Trigonal GdNi9Zn2 from first principles

The starting structure is that of Mg2PrNi9 (R-3m), with Pr replaced by Gd, and Mg replaced by Zn.

Method
VASP relaxed the atoms and the lattice in PBE+U, with PBE PAW potentials (Ni_pv, Zn, Gd), a 520 eV cutoff, Gaussian smearing of 0.1 eV, U = 6 eV on Gd f and 7×7×7 k-points along the computed cell's own vectors. The spins are collinear and spin–orbit coupling is left out, so no moment has an orbital part. An atom's moment is the part within a sphere round it, so the atoms' moments needn't add up to the cell's. In a test, a search of spin orders like the one below ended with antiparallel spins for three in four known antiferromagnets, and with parallel ones for seven in eight ferromagnets.

Computing times, on virtual CPUs of a shared server
Method | k-points | Work | Runs | Total CPU time
PBE+U (VASP) | 7×7×7 | 1 cell of 12 atoms, relaxed | 5 | 53 h
A total includes any relaxation, mostly from another method's geometry, and further runs for band edges, spin states, other properties or references, whose cells and meshes can differ.

The PBE+U formation energy is against the pure elements, each relaxed by the same method, and has no fitted corrections. In a test on known compounds, such values lay typically 0.05 eV per atom from measured enthalpies, and over 0.18 in one case of ten. It doesn't show whether the crystal is stable against other compounds.

Results
Property | Method and value
Net spin moment of the 12-atom cell | PBE+U gives 4.11 μB
Formation energy | PBE+U gives −0.164 eV/atom
Volume | PBE+U gives 12.95 Å³ per atom

In PBE+U the state given has antiparallel spins that don't cancel, and no gap or one of under 0.1 eV. Its spins started with sizes of 1.5 μB on Ni and 7 μB on Gd. The crystal was first relaxed from a start with the spin of Gd opposed to those of the 3d metals, and two other patterns of signs were then tried at that geometry. The first state is the one given. The nearest other had parallel spins, with a net moment of 9.64 μB for this cell, and lay 3 meV per atom of Gd or Ni above it. So small a difference leaves the true order open. The relaxation kept the symmetry of the atoms and their starting spins. Any distortions of under 0.02 Å were then averaged out.

Structure
The crystal is trigonal (R-3m). Its 12-atom cell in extended XYZ format, in Å:
12
Lattice="-4.815 0 0 2.4075 -4.1699 0 2.4075 1.39 7.7401" pbc="T T T"
Ni -2.407 0.02 2.003
Ni 2.407 -2.8 5.737
Ni 2.407 -1.39 7.721
Ni -1.186 -2.095 2.003
Ni -1.186 -0.685 5.737
Ni -2.407 -1.39 0.019
Ni 2.407 -1.39 3.87
Ni 1.186 -0.685 5.737
Ni 1.186 -2.095 2.003
Zn 0 -2.78 4.374
Zn 0 0 3.366
Gd 0 0 0

Spin moments in μB, in the same order of atoms:
PBE+U: −0.39 −0.39 −0.34 −0.39 −0.39 −0.34 −0.28 −0.39 −0.39 0.01 0.01 6.92